Relaxed structures: Zn6S5Se

In Zn6S5Se, one Zn atom in 12 (next to 4 S) was replaced by Ga or Ag. All runs used one cell of 24 atoms, in which the atoms and the lattice relaxed.

Zn6S5Se (C222), relaxed in r2SCAN+D3(BJ):
{"group": "C222", "cell": {"a": 5.409, "b": 16.209, "c": 5.408}, "sites": [["S", "2c", 0, 0.5, 0.5], ["S", "4g", 0, 0.3324, 0], ["S", "4h", 0, 0.1687, 0.5], ["Se", "2a", 0, 0, 0], ["Zn", "4k", 0.25, 0.25, 0.7531], ["Zn", "8l", 0.2432, 0.4137, 0.2581]]}

Ga substituting for Zn (next to 4 S) in Zn6S5Se (C222), 1 in 12, relaxed in r2SCAN:
24
Lattice="5.4749 0.0007 5.4774 -5.4749 -0.0007 5.4774 2.7364 -8.187 0" pbc="T T T"
Zn 1.365 -4.076 1.35
S 2.684 -5.478 2.673
S -0.001 -2.758 2.746
S 2.737 0 2.738
S -2.737 0 2.763
Zn 1.305 -6.765 4.064
Zn -1.369 -4.094 4.128
Ga 4.106 -4.093 4.112
Zn 1.382 -1.385 4.068
Se 2.729 -8.146 5.468
S 5.527 -5.494 5.53
S -0.01 -5.44 5.482
S -2.729 -2.747 5.482
S 2.684 -2.693 5.53
Zn 1.372 -4.112 6.828
Zn -1.336 -6.805 6.864
Zn 4.146 -6.792 6.919
Zn -1.403 -1.383 6.864
Zn 4.066 -1.395 6.919
S 0.052 -2.709 8.15
S 2.737 -5.43 8.224
Zn 1.354 -6.802 9.546
Zn 1.431 -1.422 9.541
Se 0.007 -0.041 10.946

Ga substituting for Zn (next to 4 S) in Zn6S5Se (C222), 1 in 12, relaxed in PBEsol:
24
Lattice="5.4429 0.0029 5.4441 -5.4429 -0.0029 5.4441 2.717 -8.1346 0" pbc="T T T"
Zn 1.355 -4.046 1.344
S 2.664 -5.44 2.657
S -0.003 -2.741 2.731
S -2.721 -0.001 2.744
S 2.721 0.001 2.722
Zn 1.294 -6.721 4.039
Zn 1.377 -1.38 4.04
Zn -1.363 -4.069 4.103
Ga 4.08 -4.066 4.083
Se 2.711 -8.096 5.435
S 5.489 -5.452 5.495
S -0.012 -5.407 5.45
S -2.714 -2.731 5.45
S 2.671 -2.679 5.495
Zn -1.329 -6.762 6.823
Zn 1.362 -4.089 6.788
Zn -1.397 -1.376 6.823
Zn 4.118 -6.746 6.877
Zn 4.042 -1.386 6.877
S 0.053 -2.695 8.101
S 2.72 -5.394 8.175
Zn 1.34 -6.755 9.485
Zn 1.423 -1.413 9.483
Se 0.006 -0.038 10.879

Ga substituting for Zn (next to 4 S) in Zn6S5Se (C222), 1 in 12, relaxed in r2SCAN+D3(BJ):
24
Lattice="5.4459 0.001 5.4482 -5.4459 -0.001 5.4482 2.7215 -8.1403 0" pbc="T T T"
Zn 1.357 -4.049 1.343
S 2.67 -5.444 2.658
S -0.001 -2.742 2.732
S -2.723 -0.001 2.748
S 2.723 0.001 2.724
Zn 1.298 -6.724 4.041
Zn 1.376 -1.379 4.046
Zn -1.362 -4.071 4.106
Ga 4.084 -4.07 4.09
Se 2.715 -8.099 5.439
S 5.497 -5.461 5.501
S -0.011 -5.41 5.453
S -2.714 -2.731 5.453
S 2.67 -2.679 5.501
Zn -1.329 -6.766 6.828
Zn 1.364 -4.091 6.792
Zn -1.395 -1.375 6.828
Zn 4.123 -6.752 6.882
Zn 4.044 -1.387 6.882
S 0.052 -2.696 8.106
S 2.723 -5.398 8.18
Zn 1.346 -6.762 9.495
Zn 1.423 -1.416 9.49
Se 0.007 -0.041 10.887

Ag substituting for Zn (next to 4 S) in Zn6S5Se (C222), 1 in 12, spin-polarized, relaxed in r2SCAN:
24
Lattice="5.4242 -0.0011 5.4386 -5.4242 0.0011 5.4386 2.7138 -8.2623 0" pbc="T T T"
Zn 1.351 -4.134 1.341
S 2.656 -5.557 2.639
S 0.004 -2.782 2.724
S -2.712 0.001 2.755
Zn 1.303 -6.811 4.027
Zn 1.378 -1.4 4.045
Zn -1.355 -4.131 4.094
Ag 4.069 -4.132 4.098
Se 2.698 -8.216 5.425
S -0.002 -5.483 5.443
S -2.708 -2.778 5.443
S 5.489 -5.59 5.508
S 2.649 -2.674 5.508
Zn -1.323 -6.858 6.817
Zn 1.363 -4.129 6.779
Zn -1.387 -1.403 6.817
Zn 4.112 -6.858 6.87
Zn 4.026 -1.406 6.87
S 0.058 -2.705 8.077
S 2.71 -5.48 8.163
S -2.712 0.001 8.151
Zn 1.336 -6.862 9.483
Zn 1.411 -1.451 9.465
Se 0.016 -0.046 10.864

Ag substituting for Zn (next to 4 S) in Zn6S5Se (C222), 1 in 12, spin-polarized, relaxed in PBEsol:
24
Lattice="5.383 -0.0009 5.4047 -5.383 0.0009 5.4047 2.693 -8.2122 0" pbc="T T T"
Zn 1.339 -4.11 1.331
S 2.645 -5.514 2.628
S 0.006 -2.766 2.708
S -2.691 0 2.739
Zn 1.296 -6.767 3.999
Zn 1.373 -1.397 4.02
Zn -1.345 -4.106 4.069
Ag 4.038 -4.107 4.068
Se 2.68 -8.169 5.391
S -0.001 -5.45 5.409
S -2.689 -2.761 5.409
S 5.434 -5.546 5.468
S 2.642 -2.667 5.468
Zn 1.354 -4.102 6.736
Zn -1.312 -6.815 6.775
Zn 4.081 -6.814 6.829
Zn -1.378 -1.396 6.775
Zn 3.995 -1.399 6.829
S 0.048 -2.698 8.033
S 2.687 -5.446 8.113
S -2.691 0 8.1
Zn 1.32 -6.815 9.425
Zn 1.397 -1.446 9.404
Se 0.013 -0.043 10.796

Ag substituting for Zn (next to 4 S) in Zn6S5Se (C222), 1 in 12, spin-polarized, relaxed in r2SCAN+D3(BJ):
24
Lattice="5.398 -0.0013 5.4044 -5.398 0.0013 5.4044 2.701 -8.2265 0" pbc="T T T"
Zn 1.344 -4.114 1.332
S 2.641 -5.532 2.625
S 0.003 -2.77 2.705
S -2.699 0.001 2.738
Zn 1.294 -6.78 4.003
Zn 1.368 -1.393 4.017
Zn -1.349 -4.113 4.068
Ag 4.049 -4.114 4.075
Se 2.683 -8.18 5.391
S -0.004 -5.459 5.41
S -2.693 -2.766 5.41
S 5.466 -5.567 5.472
S 2.633 -2.661 5.472
Zn 1.357 -4.113 6.737
Zn -1.317 -6.827 6.776
Zn 4.093 -6.829 6.825
Zn -1.38 -1.398 6.776
Zn 4.006 -1.399 6.825
S 0.06 -2.695 8.029
S 2.698 -5.457 8.11
S -2.699 0.001 8.099
Zn 1.333 -6.834 9.421
Zn 1.407 -1.446 9.407
Se 0.018 -0.046 10.795
